Cubic TiNbMoPt from first principles

TiNbMoPt was modelled from TiNbMoCo (F-43m) by replacing Co by Pt.

r2SCAN: meta-GGA DFT (our DFT code), gave the structure
HSE06: hybrid DFT (our DFT code), relaxed for itself
PBEsol: plane-wave DFT (our DFT code), relaxed for itself
SevenNet-l3i5: machine-learned potential, relaxed for itself

Computing times, on virtual CPUs of a shared AMD EPYC server
Method | k-points | One run
r2SCAN (our DFT code) | 11×11×11 | 28 s on 1 CPU
r2SCAN (VASP) | 11×11×11 | not given
PBEsol (our DFT code) | 11×11×11 | 25 s on 1 CPU
SCAN (VASP) | 11×11×11 | not given
HSE06 (our DFT code) | 9×9×9 | 48 s on 4 CPUs
RPA@PBEsol (VASP) | n/a | not given
SevenNet-l3i5 | n/a | under 1 s on 1 CPU
One run is the wall time to compute the 4-atom cell from scratch, at fixed geometry with those k-points, plus any analysis of its bands, orbitals and charges, which differs between methods. The RPA's time for a cell covers about twenty starts of its program, on the primitive cell and several k-meshes, which count as one run.

The Fermi velocity is from interpolated bands, which at times puts it 10 to 20% too low. HSE06 tends to make a metal's bands too wide and its moments too large, so a GGA is often nearer to measurement. The density of states is a broadened average over interpolated bands, and can be 20% or more from the value at the Fermi level itself.

The crystal is cubic (F-43m). Its primitive cell in JSON:
{"lattice_angstrom": [[0.0, 3.1787, 3.1787], [3.1787, 0.0, 3.1787], [3.1787, 3.1787, 0.0]], "species": ["Ti", "Pt", "Nb", "Mo"], "fractional": [[0.0, 0.0, 0.0], [0.25, 0.25, 0.25], [0.5, 0.5, 0.5], [0.75, 0.75, 0.75]]}

At 0 K, r2SCAN finds no imaginary vibration at the zone centre. The RPA's numerical error is about 5 meV per atom in a crystal with a clear gap and 15 in one without, or at times three times that, so it doesn't resolve smaller differences. In RPA@PBEsol (VASP), at the r2SCAN geometry and so with some strain energy, this crystal's formation energy from the elements is −0.429 eV/atom.

Property | r2SCAN | HSE06 | PBEsol | SevenNet-l3i5
Formation energy (eV/atom) | −0.471 | −0.495 | −0.437 | −0.520
Volume per atom (Å³) | 16.06 | 15.86 | 15.72 | 16.12
Bulk modulus (GPa) | n/a | 227 | 224 | 218
Density of states at E_F (states/eV per atom) | 0.92 | 0.74 | 0.95 | n/a
Shear modulus (GPa) | n/a | 91 | 81 | 41
Debye temperature from elasticity (K) | n/a | 377 | 356 | 256
Highest phonon at Γ (cm⁻¹) | 229 | 234 | 228 | 213
Mean Fermi velocity (10⁵ m/s) | 3.3 | 3.9 | 3.3 | n/a

It has no band gap in r2SCAN. It has none in HSE06 either. The hybrid HISS in our DFT code has no result, as its electronic state failed the program's own checks.